Relaxed structures: BiVO4

In BiVO4, one Bi atom in 6 was replaced by Sc, Re or Ir. All runs used one cell of 36 atoms, in which the atoms and the lattice relaxed.

Sc substituting for Bi in BiVO4 (I41/amd), 1 in 6, relaxed in r2SCAN (VASP):
{"group": "I-4m2", "cell": {"a": 7.242, "c": 19.162}, "sites": [["Bi", "2d", 0, 0.5, 0.75], ["Bi", "4e", 0, 0, 0.3313], ["Bi", "4f", 0, 0.5, 0.0808], ["O", "8i", 0, 0.1763, 0.1009], ["O", "8i", 0, 0.1819, 0.7817], ["O", "8i", 0, 0.1822, 0.4431], ["O", "8i", 0, 0.3105, 0.9724], ["O", "8i", 0, 0.3175, 0.3067], ["O", "8i", 0, 0.3177, 0.6397], ["Sc", "2a", 0, 0, 0], ["V", "2b", 0, 0, 0.5], ["V", "2c", 0, 0.5, 0.25], ["V", "4e", 0, 0, 0.1605], ["V", "4f", 0, 0.5, 0.5824]]}

Sc substituting for Bi in BiVO4 (I41/amd), 1 in 6, relaxed in PBEsol (VASP):
{"group": "I-4m2", "cell": {"a": 7.236, "c": 19.033}, "sites": [["Bi", "2d", 0, 0.5, 0.75], ["Bi", "4e", 0, 0, 0.3311], ["Bi", "4f", 0, 0.5, 0.0807], ["O", "8i", 0, 0.1761, 0.1001], ["O", "8i", 0, 0.1818, 0.7816], ["O", "8i", 0, 0.1823, 0.4427], ["O", "8i", 0, 0.3101, 0.9725], ["O", "8i", 0, 0.3175, 0.3071], ["O", "8i", 0, 0.3176, 0.6401], ["Sc", "2a", 0, 0, 0], ["V", "2b", 0, 0, 0.5], ["V", "2c", 0, 0.5, 0.25], ["V", "4e", 0, 0, 0.1602], ["V", "4f", 0, 0.5, 0.5825]]}

Re substituting for Bi in BiVO4 (I41/amd), 1 in 6, spin-polarized, relaxed in r2SCAN (VASP):
36
Lattice="-7.3954 0.0869 -0.0732 0.0869 -7.3954 -0.0732 3.8371 -3.6451 9.4762" pbc="T T T"
O -0.011 -2.383 -0.015
Bi -0.007 -0.149 0.082
O -4.807 -7.407 0.343
O -2.168 -7.429 0.414
O -5.381 -3.965 0.651
O -2.698 -3.635 0.927
V -3.509 -7.428 1.478
Re 0.265 -3.894 1.551
O 0.005 -0.932 2.176
O 0.422 -5.643 2.378
O -3.531 -6.13 2.614
O -3.596 -1.375 2.615
Bi -3.48 -3.622 3.021
O -1.246 -3.618 3.117
V 0.197 -7.096 3.248
O -6.035 -3.173 3.15
O 1.531 -7.353 4.337
O -1.206 -7.116 4.264
V 0.065 -3.49 4.379
Bi -3.509 -7.288 4.731
O -3.463 -5.069 5.184
O -3.475 -2.399 5.174
O 0.233 -4.817 5.437
O -0.052 -2.211 5.513
Bi 0.174 -7.362 6.253
V -3.467 -3.72 6.253
O -2.37 -7.421 7.069
O 2.419 -7.222 7.065
O -2.118 -3.724 7.322
O 2.607 -3.8 7.405
Bi 0.1 -3.678 7.774
V -3.697 -7.252 8.127
O 0.166 -8.718 8.169
O -0.071 -5.981 8.242
V -0.092 -7.385 9.257
O 3.468 -8.634 9.356

Re substituting for Bi in BiVO4 (I41/amd), 1 in 6, spin-polarized, relaxed in PBEsol (VASP):
36
Lattice="-7.3846 0.0302 -0.0822 0.0302 -7.3846 -0.0822 3.8164 -3.5984 9.4011" pbc="T T T"
O -0.078 -2.41 0.015
Bi -0.026 -0.156 0.073
O -4.906 -7.395 0.326
O -2.264 -7.41 0.381
O -5.387 -3.945 0.621
O -2.684 -3.682 0.919
V -3.601 -7.401 1.452
Re 0.266 -3.914 1.534
O 0.035 -0.963 2.149
O 0.327 -5.646 2.365
O -3.607 -6.096 2.578
O -3.622 -1.353 2.605
Bi -3.491 -3.622 2.995
O -1.238 -3.57 3.053
O -6.007 -3.306 3.096
V 0.149 -7.116 3.214
O -1.264 -7.15 4.229
O 1.482 -7.338 4.3
V 0.053 -3.524 4.326
Bi -3.558 -7.302 4.693
O -3.492 -5.042 5.112
O -3.498 -2.368 5.136
O 0.169 -4.846 5.411
O -0.045 -2.24 5.441
Bi 0.085 -7.301 6.194
V -3.508 -3.708 6.194
O -2.369 -7.385 6.977
O 2.409 -7.201 7.028
O -2.174 -3.724 7.276
O 2.536 -3.748 7.334
Bi 0.086 -3.657 7.694
O 0.122 -8.698 8.087
V -3.692 -7.268 8.061
O -0.066 -5.952 8.158
V -0.1 -7.365 9.173
O 3.505 -8.623 9.291

Ir substituting for Bi in BiVO4 (I41/amd), 1 in 6, relaxed in r2SCAN (VASP):
36
Lattice="-7.1474 -0.0288 -0.1053 -0.0285 -7.3872 -0.0873 3.6966 -3.565 9.5935" pbc="T T T"
V -3.846 -3.847 -0.064
Bi 0.021 -0.185 0.092
O -2.282 -7.41 0.342
O -4.893 -7.378 0.38
O -2.353 -4.004 0.917
O -5.275 -3.912 0.935
Ir -0.256 -4.021 1.107
V -3.572 -7.489 1.454
O -0.152 -5.731 2.096
O 0.132 -0.989 2.197
O -3.518 -1.504 2.537
O -3.535 -6.22 2.624
Bi -3.207 -3.662 3.146
O -0.783 -3.388 3.115
V 0 -7.059 3.152
O -5.36 -3.447 3.948
O -1.327 -7.221 4.263
O 1.307 -7.04 4.283
V 0.226 -3.415 4.59
Bi -3.564 -7.317 4.657
O -3.37 -5.136 5.194
O -3.014 -2.486 5.2
O -0.021 -4.763 5.647
O 0.007 -9.522 5.698
Bi -0.041 -7.252 6.3
V -3.357 -3.782 6.267
O -2.321 -7.176 6.922
O 2.22 -7.288 6.992
O 2.398 -3.597 7.33
O -2.148 -3.915 7.483
Bi 0.09 -3.568 7.816
V -3.635 -7.266 7.983
O -0.151 -8.645 8.335
O -0.079 -6.014 8.56
O -3.522 -8.727 8.916
O 3.405 -5.979 9.362

Ir substituting for Bi in BiVO4 (I41/amd), 1 in 6, relaxed in PBEsol (VASP):
36
Lattice="-7.1331 -0.0382 -0.1166 -0.0382 -7.3686 -0.1005 3.7005 -3.5333 9.519" pbc="T T T"
V -3.853 -3.848 -0.077
Bi 0.012 -0.175 0.088
O -2.298 -7.393 0.318
O -4.901 -7.348 0.36
O -2.347 -4.002 0.895
O -5.307 -3.914 0.895
Ir -0.265 -4.025 1.072
V -3.583 -7.436 1.439
O -0.16 -5.733 2.032
O 0.144 -1.008 2.184
O -3.532 -6.146 2.585
O -3.524 -1.452 2.557
V 0.006 -7.049 3.106
Bi -3.189 -3.66 3.117
O -0.757 -3.403 3.051
O -5.337 -3.483 3.904
O -1.32 -7.2 4.216
O 1.315 -7.015 4.233
V 0.234 -3.431 4.547
Bi -3.552 -7.308 4.614
O -3.317 -5.085 5.123
O -3.029 -2.427 5.165
O -0.012 -4.778 5.619
O 0.043 -2.148 5.719
Bi -0.034 -7.195 6.237
V -3.344 -3.747 6.211
O 2.225 -7.24 6.907
O -2.307 -7.121 6.85
O 2.4 -3.597 7.297
O -2.136 -3.88 7.426
Bi 0.101 -3.563 7.765
V -3.626 -7.225 7.906
O -0.143 -8.611 8.256
O -0.074 -5.986 8.459
O -3.514 -8.707 8.811
O 3.383 -5.942 9.308
